Relaxed structures: WMoO6

In WMoO6, one W atom in 4 was replaced by Nb or Ta. All runs used one cell of 32 atoms, in which the atoms and the lattice relaxed.

Ta substituting for W in WMoO6 (P21), 1 in 4, spin-polarized, relaxed in PBEsol:
32
Lattice="-7.7836 0.001 0.0019 -3.8926 7.5792 0.0016 3.8831 -0.0012 -7.6222" pbc="T T T"
O -3.925 0.017 -7.586
O -0.016 0 -7.594
O -5.875 5.71 -7.559
O -1.98 5.695 -7.56
Mo -4.147 5.839 -7.429
Mo -0.255 5.844 -7.43
O -0.042 1.875 -5.853
O -3.939 1.883 -5.774
O -3.911 5.626 -5.675
O -0.02 5.669 -5.674
W -4.065 1.837 -3.975
Ta -0.197 1.836 -3.987
O -5.866 1.852 -3.854
O -2.059 1.852 -3.851
O -3.918 3.749 -3.792
O -0.01 3.797 -3.81
O -7.813 7.531 -3.833
O -3.906 7.475 -3.849
O -5.799 5.643 -3.748
O -1.906 5.629 -3.75
W -7.575 5.629 -3.618
W -3.683 5.63 -3.621
O -3.909 1.847 -1.929
O 0.014 1.847 -1.924
O -7.754 5.683 -1.839
O -3.862 5.67 -1.841
Mo -7.534 2.056 -0.169
Mo -3.638 2.068 -0.152
O -5.806 1.916 -0.06
O -1.905 1.921 -0.078
O -3.85 3.827 -0.051
O -7.754 3.809 -0.034
